Relaxed structures: In3AlN4

In In3AlN4, every Al atom was replaced by B, Sc or Ga. Each began in the structure of In3AlN4, and the atoms and the lattice relaxed within its symmetry.

In3BN4 (P3m1), unstable to distortion according to a learned potential, relaxed in PBEsol (VASP):
{"group": "P3m1", "cell": {"a": 3.331, "c": 10.944}, "sites": [["B", "1b", "1/3", "2/3", 0.0179], ["In", "1b", "1/3", "2/3", 0.5018], ["In", "1c", "2/3", "1/3", 0.2286], ["In", "1c", "2/3", "1/3", 0.7752], ["N", "1b", "1/3", "2/3", 0.1511], ["N", "1b", "1/3", "2/3", 0.6941], ["N", "1c", "2/3", "1/3", 0.4208], ["N", "1c", "2/3", "1/3", 0.9705]]}

In3ScN4 (P3m1), relaxed in PBEsol (VASP):
{"group": "P3m1", "cell": {"a": 3.535, "c": 11.199}, "sites": [["In", "1b", "1/3", "2/3", 0.4996], ["In", "1c", "2/3", "1/3", 0.2447], ["In", "1c", "2/3", "1/3", 0.7548], ["N", "1b", "1/3", "2/3", 0.183], ["N", "1b", "1/3", "2/3", 0.6935], ["N", "1c", "2/3", "1/3", 0.4387], ["N", "1c", "2/3", "1/3", 0.9488], ["Sc", "1b", "1/3", "2/3", 0.9968]]}

In3ScN4 (P3m1), held on the lattice of In3AlN4, relaxed in PBEsol (VASP):
{"group": "P3m1", "cell": {"a": 3.425, "c": 11.191}, "sites": [["In", "1b", "1/3", "2/3", 0.5015], ["In", "1c", "2/3", "1/3", 0.247], ["In", "1c", "2/3", "1/3", 0.7564], ["N", "1b", "1/3", "2/3", 0.1817], ["N", "1b", "1/3", "2/3", 0.6914], ["N", "1c", "2/3", "1/3", 0.437], ["N", "1c", "2/3", "1/3", 0.9466], ["Sc", "1b", "1/3", "2/3", 0.9985]]}
